Cubic ScCd3C from first principles

This crystal was modelled from ScAg3C (Pm-3m; itself made from ScRu3C by substitution) by replacing Ag by Cd.

Method
VASP relaxed the cell in LDA, with PBE PAW potentials (C, Sc_sv, Cd), a 520 eV cutoff, Gaussian smearing of 0.1 eV. A copy was also relaxed with the machine-learned potential PET-OMat-S, SCAN (VASP) and PBE (GPAW).

Computing times, on virtual CPUs of a shared server
Method | k-points | One run
LDA (VASP) | 8×8×8 | not given
PBE (GPAW) | 8×8×8 | 99 s on 2 CPUs
SCAN (VASP) | 8×8×8 | not given
PET-OMat-S | n/a | under 1 s on 1 CPU
One run is the wall time to compute the 5-atom cell from scratch, at fixed geometry with those k-points, plus any analysis of its bands, orbitals and charges, which differs between methods.

A machine-learned potential finds that this structure, once disturbed, distorts and gains at least 604 meV per atom. The density of states is a broadened average over interpolated bands, and can be 20% or more from the value at the Fermi level itself. LDA: This metal's shear constants change too much with the k-mesh or smearing to give. The formation energy's elemental references include diamond-cubic C.

Structure
data_ScCd3C
_symmetry_space_group_name_H-M 'Pm-3m'
_symmetry_Int_Tables_number 221
_cell_length_a 4.533
_cell_length_b 4.533
_cell_length_c 4.533
_cell_angle_alpha 90
_cell_angle_beta 90
_cell_angle_gamma 90
loop_
_atom_site_label
_atom_site_fract_x
_atom_site_fract_y
_atom_site_fract_z
C1 0.5 0.5 0.5
Sc1 0 0 0
Cd1 0 0.5 0.5

Properties
Property | LDA | PET-OMat-S | SCAN | PBE
Formation energy (eV/atom) | 0.775 | 0.752 | n/a | 0.730
Volume per atom (Å³) | 18.62 | 20.36 | 19.64 | 20.10
Bulk modulus (GPa) | 85 | 57 | n/a | n/a
Density of states at E_F (states/eV per atom) | 0.44 | n/a | 0.42 | 0.49
Highest phonon at Γ (cm⁻¹) | 405 | 343 | n/a | n/a

It has no band gap in LDA.

Stability
At 0 K, LDA finds it unstable, with imaginary vibration at the zone centre (down to 94i cm⁻¹). In LDA it is unstable against its elements.